Crystal record: MgIrGa (I4mm)

MgIrGa was built from MgRuGa (I4mm) by replacing Ru by Ir.

Our DFT code relaxed the cell in PBEsol, with our DFT code's soft PAW datasets, plane waves to 420 eV, Gaussian smearing of 0.1 eV. That geometry also served for rMGGAC (VASP). A copy was also relaxed with the hybrid HSE06 (our DFT code) and r2SCAN (VASP).

Computing times, on virtual CPUs of a shared AMD EPYC server
Method | k-points | One run
PBEsol (our DFT code) | 11×11×11 | 21 s on 1 CPU
rMGGAC (VASP) | 11×11×11 | not given
r2SCAN (VASP) | 11×11×11 | not given
HSE06 (our DFT code) | 9×9×9 | 50 s on 2 CPUs
HISS (our DFT code) | 9×9×9 | 53 s on 2 CPUs
RPA@r2SCAN (VASP) | n/a | not given
One run is the wall time to compute the 3-atom cell from scratch, at fixed geometry with those k-points, plus any analysis of its bands, orbitals and charges, which differs between methods. The RPA's time for a cell covers about twenty starts of its program, on the primitive cell and several k-meshes, which count as one run.

PBEsol: This metal's shear constants change too much with the k-mesh or smearing to give. The Fermi velocity is from interpolated bands, which at times puts it 10 to 20% too low. HSE06 tends to make a metal's bands too wide and its moments too large, so a GGA is often nearer to measurement. rMGGAC is the meta-GGA MGGAC with a revised correlation, which also depends on the kinetic energy density. The density of states is a broadened average over interpolated bands, and can be 20% or more from the value at the Fermi level itself.

Tetragonal, I4mm (No. 107), with a = 3.157 Å, c = 9.052 Å
Mg 2a (0, 0, 0.996)
Ga 2a (0, 0, 0.312)
Ir 2a (0, 0, 0.670)

Property | PBEsol | HSE06 | rMGGAC | r2SCAN
Formation energy (eV/atom) | −0.387 | −0.511 | n/a | −0.468
Volume per atom (Å³) | 15.04 | 15.07 | n/a | 15.09
Bulk modulus (GPa) | 119 | 122 | n/a | 124
Density of states at E_F (states/eV per atom) | 0.40 | 0.23 | 0.30 | 0.36
Highest phonon at Γ (cm⁻¹) | 322 | 329 | n/a | 326
Mean Fermi velocity (10⁵ m/s) | 3.4 | 3.2 | 3.0 | 3.4

It has no band gap in PBEsol, and the states at the Fermi level are mainly Ir d. It has none in HSE06 or HISS either. The machine-learned potential SevenNet-0 has no result, as it relaxes the crystal to another structure.

At 0 K, PBEsol finds no imaginary vibration at the zone centre. The RPA's numerical error is about 5 meV per atom in a crystal with a clear gap and 15 in one without, or at times three times that, so it doesn't resolve smaller differences. In RPA@r2SCAN (VASP), at the PBEsol geometry and so with some strain energy, this crystal's formation energy from the elements is −0.434 eV/atom.